Monoclinic TaNbPt2 from first principles

This crystal was built from NbPt (Pmma) by replacing 50% of the Nb by Ta in an ordered pattern.

How was it computed?
We optimised the atoms and lattice with plane-wave r2SCAN in our DFT code, keeping the symmetry. For comparison we relaxed it with the hybrid HSE06 (our DFT code), PBEsol (our DFT code) and the machine-learned potential PET-OMAD-S.

Computing times, on virtual CPUs of a shared AMD EPYC server
Method | k-points | One run
r2SCAN (our DFT code) | 9×9×9 | 2.6 min on 1 CPU
PBEsol (our DFT code) | 9×9×9 | 2.7 min on 1 CPU
r2SCAN+rVV10 (VASP) | 9×9×9 | not given
mBEEF (VASP) | 9×9×9 | not given
HSE12s (our DFT code) | 7×7×7 | 68 s on 8 CPUs
HSE06 (our DFT code) | 7×7×7 | 64 s on 8 CPUs
PET-OMAD-S | n/a | under 1 s on 1 CPU
One run is the wall time to compute the 8-atom cell from scratch, at fixed geometry with those k-points, plus any analysis of its bands, orbitals and charges, which differs between methods.

HSE06 tends to make a metal's bands too wide and its moments too large, so a GGA is often nearer to measurement. The density of states is a broadened average over interpolated bands, and can be 20% or more from the value at the Fermi level itself.

Where are the atoms?
{"space_group": "C2/m (No. 12)", "abc_angstrom": [9.265, 5.577, 6.826], "angles": [90, 132.7, 90], "sites": [["Ta", "4i", 0.4652, 0, 0.1832], ["Nb", "4i", 0.0347, 0, 0.8228], ["Pt", "8j", 0.2874, 0.2512, 0.3247]]}

What is known of its stability?
At 0 K, r2SCAN finds no imaginary vibration at the zone centre. Its r2SCAN energy of mixing from NbPt and TaPt in the Pmma structure is −4 meV/atom.

What does the calculation predict?
Formation energy (eV/atom): r2SCAN gives −0.679, HSE06 gives −0.748, PBEsol gives −0.663, PET-OMAD-S gives −0.660
Volume per atom (Å³): r2SCAN gives 16.20, HSE06 gives 16.06, PBEsol gives 15.93, PET-OMAD-S gives 15.92
Bulk modulus (GPa): HSE06 gives 260, PBEsol gives 262, PET-OMAD-S gives 240
Density of states within 0.4 eV of E_F (states/eV per atom): r2SCAN gives 0.75, HSE06 gives 0.61, PBEsol gives 0.77
Shear modulus (GPa): HSE06 gives 111, PBEsol gives 121, PET-OMAD-S gives 104
Debye temperature from elasticity (K): HSE06 gives 336, PBEsol gives 350, PET-OMAD-S gives 324

It has no band gap in r2SCAN, and the states at the Fermi level are mainly Nb d and Ta d. It has none in HSE12s or HSE06 either.